Monoclinic Ge2Bi2Se5 from first principles

Ge2Bi2Se5 was derived from Ge2Bi2Te5 (Cm; itself made from Ge2Sb2Te5 by substitution) by replacing Te by Se.

VASP relaxed the cell in r2SCAN, with PBE PAW potentials (Ge_d, Se, Bi_d), a 500 eV cutoff, Gaussian smearing of 0.02 eV. That geometry also served for GLLB-SC (GPAW). A copy was also relaxed with PBEsol (VASP).

Computing times, on virtual CPUs of a shared Intel Xeon server
Method | k-points | One run
r2SCAN (VASP) | 5×5×4 | not given
r2SCAN (GPAW) | 5×5×4 | 13 min on 8 CPUs
PBEsol (VASP) | 5×5×4 | not given
GLLB-SC (GPAW) | 5×5×4 | 5.5 min on 2 CPUs
One run is the wall time to compute the 9-atom cell from scratch, at fixed geometry with those k-points, plus any analysis of its bands, orbitals and charges, which differs between methods.

Spin-orbit coupling is left out of the properties listed below, though the crystal holds Bi.

The crystal is monoclinic (Cm). Its primitive cell in JSON:
{"lattice_angstrom": [[0.2195, -2.8961, 6.7686], [0.2195, 2.8961, 6.7686], [-6.6916, 0.0, -6.9215]], "species": ["Ge", "Ge", "Se", "Se", "Se", "Se", "Se", "Bi", "Bi"], "fractional": [[0.4885, 0.4885, 0.007], [0.2795, 0.2795, 0.2114], [0.3945, 0.3945, 0.5792], [0.217, 0.217, 0.8033], [0.0121, 0.0121, 0.0027], [0.7997, 0.7997, 0.2061], [0.6027, 0.6027, 0.3711], [0.0964, 0.0964, 0.4188], [0.9097, 0.9097, 0.6006]]}

Band gap (eV): r2SCAN gives 0.48, GLLB-SC gives 0.88, PBEsol gives 0.28
Formation energy (eV/atom): r2SCAN gives −0.267, PBEsol gives −0.265
Volume per atom (Å³): r2SCAN gives 28.17, PBEsol gives 26.52
Harmonic-mean electron mass (m_e): r2SCAN gives 0.167, GLLB-SC gives 0.197

In r2SCAN the gap is indirect; the valence edge is mainly Se p and Ge s; the conduction edge is mainly Bi p.

At 0 K, the machine-learned potential PET-MAD-S 1.6 finds it unstable, with imaginary vibration at the zone centre (down to 95i cm⁻¹).